La2AuSb4 (P-4m2)

The starting structure is a calculated one from the Alexandria database (agm003450975).

How was it computed?
r2SCAN: meta-GGA DFT (VASP), gave the structure
PBEsol: plane-wave DFT (VASP), relaxed for itself
PET-OMat-S: machine-learned potential, relaxed for itself
revTPSS: meta-GGA DFT (VASP), relaxed for itself

Computing times, on virtual CPUs of a shared Intel Xeon server
Method | k-points | One run
r2SCAN (VASP) | 9×9×4 | not given
r2SCAN (GPAW) | 9×9×4 | 9.2 min on 8 CPUs
PBEsol (VASP) | 9×9×4 | not given
revTPSS (VASP) | 9×9×4 | not given
MVS (VASP) | 9×9×4 | not given
HSE12s (VASP) | 8×8×4 | not given
HSE06 (VASP) | 8×8×4 | not given
PET-OMat-S | n/a | under 1 s on 1 CPU
One run is the wall time to compute the 7-atom cell from scratch, at fixed geometry with those k-points, plus any analysis of its bands, orbitals and charges, which differs between methods. HSE06 (VASP) takes its exact exchange from every second k-point along each axis.

The density of states is a broadened average over interpolated bands, and can be 20% or more from the value at the Fermi level itself.

Where are the atoms?
The crystal is tetragonal (P-4m2). Its primitive cell in JSON:
{"lattice_angstrom": [[4.5035, 0.0, 0.0], [0.0, 4.5035, 0.0], [0.0, 0.0, 10.092]], "species": ["Sb", "Sb", "Sb", "Sb", "La", "La", "Au"], "fractional": [[0.5, 0.5, 0.5], [0.0, 0.0, 0.5], [0.0, 0.5, 0.8505], [0.5, 0.0, 0.1495], [0.0, 0.5, 0.2414], [0.5, 0.0, 0.7586], [0.0, 0.0, 0.0]]}

What does the calculation predict?
Property | Method and value
Formation energy (eV/atom) | r2SCAN gives −0.952, PBEsol gives −0.846, PET-OMat-S gives −0.820, revTPSS gives −0.861
Bulk modulus (GPa) | PBEsol gives 69
Density of states within 0.4 eV of E_F (states/eV per atom) | r2SCAN gives 0.42, PBEsol gives 0.46, revTPSS gives 0.45
Shear modulus (GPa) | PBEsol gives 33

What is known of its stability?
At 0 K, PBEsol finds no imaginary vibration at the zone centre, though PET-OMat-S finds it unstable, with imaginary vibration at the zone centre (down to 29i cm⁻¹).